Relaxed structures: Ti2CO

In Ti2CO, every Ti atom was replaced by V or Ru. Each began in the structure of Ti2CO, and the atoms and the lattice relaxed within its symmetry.

Ti2CO (I41/amd), relaxed in SG4 (VASP):
{"group": "I4_1/amd", "origin": 2, "cell": {"a": 4.245, "c": 8.649}, "sites": [["C", "4b", 0, 0.25, 0.375], ["O", "4a", 0, 0.25, 0.875], ["Ti", "8e", 0, 0.25, 0.1376]]}

Ti2CO (I41/amd), relaxed in HISS (our DFT code):
{"group": "I4_1/amd", "origin": 2, "cell": {"a": 4.231, "c": 8.717}, "sites": [["C", "4b", 0, 0.25, 0.375], ["O", "4a", 0, 0.25, 0.875], ["Ti", "8e", 0, 0.25, 0.1426]]}

V2CO (I41/amd), relaxed in PBEsol (our DFT code):
{"group": "I4_1/amd", "origin": 2, "cell": {"a": 4.09, "c": 8.559}, "sites": [["C", "4b", 0, 0.25, 0.375], ["O", "4a", 0, 0.25, 0.875], ["V", "8e", 0, 0.25, 0.1471]]}

V2CO (I41/amd), relaxed in SG4 (VASP):
{"group": "I4_1/amd", "origin": 2, "cell": {"a": 4.094, "c": 8.544}, "sites": [["C", "4b", 0, 0.25, 0.375], ["O", "4a", 0, 0.25, 0.875], ["V", "8e", 0, 0.25, 0.1465]]}

V2CO (I41/amd), relaxed in HSE06 (our DFT code):
{"group": "I4_1/amd", "origin": 2, "cell": {"a": 4.072, "c": 8.721}, "sites": [["C", "4b", 0, 0.25, 0.375], ["O", "4a", 0, 0.25, 0.875], ["V", "8e", 0, 0.25, 0.1543]]}

V2CO (I41/amd), relaxed in HISS (our DFT code):
{"group": "I4_1/amd", "origin": 2, "cell": {"a": 4.055, "c": 8.748}, "sites": [["C", "4b", 0, 0.25, 0.375], ["O", "4a", 0, 0.25, 0.875], ["V", "8e", 0, 0.25, 0.157]]}

Ru2CO (I41/amd), unstable to distortion according to a learned potential, relaxed in PBEsol (our DFT code):
{"group": "I4_1/amd", "origin": 2, "cell": {"a": 4.096, "c": 10.023}, "sites": [["C", "4b", 0, 0.25, 0.375], ["O", "4a", 0, 0.25, 0.875], ["Ru", "8e", 0, 0.25, 0.1648]]}

Ru2CO (I41/amd), unstable to distortion according to a learned potential, relaxed in SG4 (VASP):
{"group": "I4_1/amd", "origin": 2, "cell": {"a": 4.103, "c": 9.938}, "sites": [["C", "4b", 0, 0.25, 0.375], ["O", "4a", 0, 0.25, 0.875], ["Ru", "8e", 0, 0.25, 0.1641]]}

Ru2CO (I41/amd), unstable to distortion according to a learned potential, relaxed in HSE06 (our DFT code):
{"group": "I4_1/amd", "origin": 2, "cell": {"a": 4.116, "c": 9.796}, "sites": [["C", "4b", 0, 0.25, 0.375], ["O", "4a", 0, 0.25, 0.875], ["Ru", "8e", 0, 0.25, 0.1605]]}

Ru2CO (I41/amd), unstable to distortion according to a learned potential, relaxed in HISS (our DFT code) (doubtful: it relaxed to a cell whose proportions differ from the given one's by over 8%):
{"group": "I4_1/amd", "origin": 2, "cell": {"a": 4.236, "c": 9.08}, "sites": [["C", "4b", 0, 0.25, 0.375], ["O", "4a", 0, 0.25, 0.875], ["Ru", "8e", 0, 0.25, 0.1576]]}

V2CO (I41/amd), held on the lattice of Ti2CO, relaxed in r2SCAN (our DFT code):
{"group": "I4_1/amd", "origin": 2, "cell": {"a": 4.274, "c": 8.726}, "sites": [["C", "4b", 0, 0.25, 0.375], ["O", "4a", 0, 0.25, 0.875], ["V", "8e", 0, 0.25, 0.1507]]}

V2CO (I41/amd), held on the lattice of Ti2CO, relaxed in PBEsol (our DFT code):
{"group": "I4_1/amd", "origin": 2, "cell": {"a": 4.243, "c": 8.65}, "sites": [["C", "4b", 0, 0.25, 0.375], ["O", "4a", 0, 0.25, 0.875], ["V", "8e", 0, 0.25, 0.1488]]}

V2CO (I41/amd), held on the lattice of Ti2CO, relaxed in SG4 (VASP):
{"group": "I4_1/amd", "origin": 2, "cell": {"a": 4.245, "c": 8.649}, "sites": [["C", "4b", 0, 0.25, 0.375], ["O", "4a", 0, 0.25, 0.875], ["V", "8e", 0, 0.25, 0.1484]]}

V2CO (I41/amd), held on the lattice of Ti2CO, relaxed in HSE06 (our DFT code):
{"group": "I4_1/amd", "origin": 2, "cell": {"a": 4.246, "c": 8.723}, "sites": [["C", "4b", 0, 0.25, 0.375], ["O", "4a", 0, 0.25, 0.875], ["V", "8e", 0, 0.25, 0.1544]]}

V2CO (I41/amd), held on the lattice of Ti2CO, relaxed in HISS (our DFT code):
{"group": "I4_1/amd", "origin": 2, "cell": {"a": 4.231, "c": 8.717}, "sites": [["C", "4b", 0, 0.25, 0.375], ["O", "4a", 0, 0.25, 0.875], ["V", "8e", 0, 0.25, 0.1558]]}
